Relaxed structures: Ag2F

The amount of H in Ag2F was varied, by putting it in place of one F atom in cells of 27 and 12 atoms. In each cell the atoms and the lattice relaxed.

H substituting for F in Ag2F (P-3m1), 11.1% H, relaxed in r2SCAN:
{"group": "R-3m", "cell": {"a": 9.001, "c": 16.979}, "sites": [["Ag", "18h", 0.105, 0.2101, 0.0962], ["Ag", "18h", 0.107, 0.5535, 0.1041], ["Ag", "18h", 0.1098, 0.2196, 0.7699], ["F", "6c", 0, 0, 0.3355], ["F", "18f", 0, 0.3377, 0], ["H", "3a", 0, 0, 0]]}

H substituting for F in Ag2F (P-3m1), 11.1% H, relaxed in PBE:
{"group": "R-3m", "cell": {"a": 9.151, "c": 17.163}, "sites": [["Ag", "18h", 0.1044, 0.2089, 0.0961], ["Ag", "18h", 0.1059, 0.5529, 0.1047], ["Ag", "18h", 0.1094, 0.2189, 0.7704], ["F", "6c", 0, 0, 0.3367], ["F", "18f", 0, 0.337, 0], ["H", "3a", 0, 0, 0]]}

H substituting for F in Ag2F (P-3m1), 25% H, relaxed in r2SCAN:
{"group": "P3m1", "cell": {"a": 5.97, "c": 5.71}, "sites": [["Ag", "1b", "1/3", "2/3", 0.6969], ["Ag", "1c", "2/3", "1/3", 0.3313], ["Ag", "3d", 0.1623, 0.3246, 0.3094], ["Ag", "3d", 0.3215, 0.1608, 0.7112], ["F", "3d", 0.5008, 0.0017, 0.0136], ["H", "1a", 0, 0, 0.8958]]}

H substituting for F in Ag2F (P-3m1), 25% H, relaxed in PBE:
{"group": "P3m1", "cell": {"a": 6.036, "c": 5.849}, "sites": [["Ag", "1a", 0, 0, 0.7026], ["Ag", "1b", "1/3", "2/3", 0.3313], ["Ag", "3d", 0.3386, 0.1693, 0.3163], ["Ag", "3d", 0.5042, 0.0084, 0.7095], ["F", "3d", 0.1676, 0.3352, 0.017], ["H", "1c", "2/3", "1/3", 0.8642]]}
